Relaxed structures: PbSi2C3

In PbSi2C3, one Si atom in 10 was replaced by P, Ga or Ge. All runs used one cell of 30 atoms, in which the atoms and the lattice relaxed.

P substituting for Si in PbSi2C3 (Imm2), 1 in 10, relaxed in PBE (Quantum ESPRESSO):
30
Lattice="-4.9736 4.8775 2.3498 4.9744 4.8772 2.352 -0.0012 6.4975 -4.6899" pbc="T T T"
Si -1.721 8.114 -3.507
Si 1.707 8.135 -3.505
C 0.001 4.869 -2.713
C -0.009 8.145 -2.735
C -3.068 8.109 -2.178
C 3.066 8.125 -2.181
C -3.061 11.379 -2.175
C 3.046 11.363 -2.159
Pb -0.013 6.507 -1.168
Si -3.274 9.749 -1.151
Pb 0.028 3.248 -1.146
Si 3.279 9.728 -1.145
Pb -0.019 9.751 -1.149
Pb 0.002 12.989 -1.15
C -1.973 3.251 0.123
C 1.961 3.269 0.172
C -1.91 6.51 0.165
C 1.908 6.565 0.195
C 1.911 9.689 0.201
C -1.925 9.763 0.184
Si -1.719 4.888 1.181
Si 1.701 4.881 1.203
Si -1.68 8.135 1.174
P 1.7 8.127 1.197
Si -1.693 11.393 1.201
Si 1.696 11.368 1.214
C 0.065 8.125 1.94
C -0.011 4.868 1.96
C -0.002 11.363 1.999
Pb 0.001 9.744 3.566

Ga substituting for Si in PbSi2C3 (Imm2), 1 in 10, spin-polarized, relaxed in PBE (Quantum ESPRESSO):
30
Lattice="-4.9867 4.891 2.3789 4.9855 4.8911 2.376 0.0015 6.5211 -4.7547" pbc="T T T"
Si 1.712 8.138 -3.545
Si -1.693 8.16 -3.539
C -0.002 4.886 -2.758
C 0.011 8.123 -2.714
C 3.078 8.145 -2.212
C -3.081 8.177 -2.22
C -3.081 11.413 -2.218
C 3.1 11.433 -2.235
Pb -0.023 3.258 -1.159
Si -3.269 9.785 -1.179
Pb 0.016 9.786 -1.169
Si 3.269 9.806 -1.193
Pb 0.009 6.499 -1.145
Pb -0.003 13.054 -1.149
C 1.909 6.41 0.096
C -1.891 9.767 0.14
C 1.906 9.891 0.092
C 1.867 3.234 0.163
C -1.815 3.265 0.237
C -1.91 6.517 0.158
Si -1.697 4.89 1.215
Si 1.718 4.876 1.191
Si -1.754 8.143 1.219
Ga 1.715 8.152 1.195
Si -1.719 11.387 1.187
Si 1.718 11.434 1.182
C 0.012 4.919 2.022
C 0.002 11.42 1.995
C -0.097 8.154 2.065
Pb -0.001 9.793 3.584

Ge substituting for Si in PbSi2C3 (Imm2), 1 in 10, relaxed in PBE (Quantum ESPRESSO):
30
Lattice="-4.9696 4.9274 2.3603 4.9687 4.9271 2.3592 0.0003 6.5696 -4.7194" pbc="T T T"
Si -1.691 8.21 -3.514
Si 1.703 8.204 -3.521
C -0.001 4.924 -2.722
C 0.007 8.201 -2.704
C -3.073 8.225 -2.198
C 3.071 8.208 -2.193
C -3.074 11.498 -2.198
C 3.08 11.507 -2.205
Pb 0.01 3.285 -1.182
Pb -0.009 6.556 -1.184
Si -3.266 9.858 -1.168
Pb -0.006 9.857 -1.192
Si 3.272 9.864 -1.18
Pb -0.004 13.135 -1.159
C 1.89 6.5 0.118
C 1.889 9.922 0.116
C -1.832 3.288 0.203
C 1.883 3.272 0.165
C -1.898 6.569 0.161
C -1.889 9.847 0.153
Si -1.691 4.936 1.206
Si 1.701 4.911 1.194
Si -1.721 8.209 1.201
Ge 1.7 8.213 1.191
Si -1.698 11.484 1.183
Si 1.699 11.517 1.19
C 0.006 4.94 2.013
C 0 11.498 2.002
C -0.061 8.213 2.06
Pb -0.003 9.87 3.55
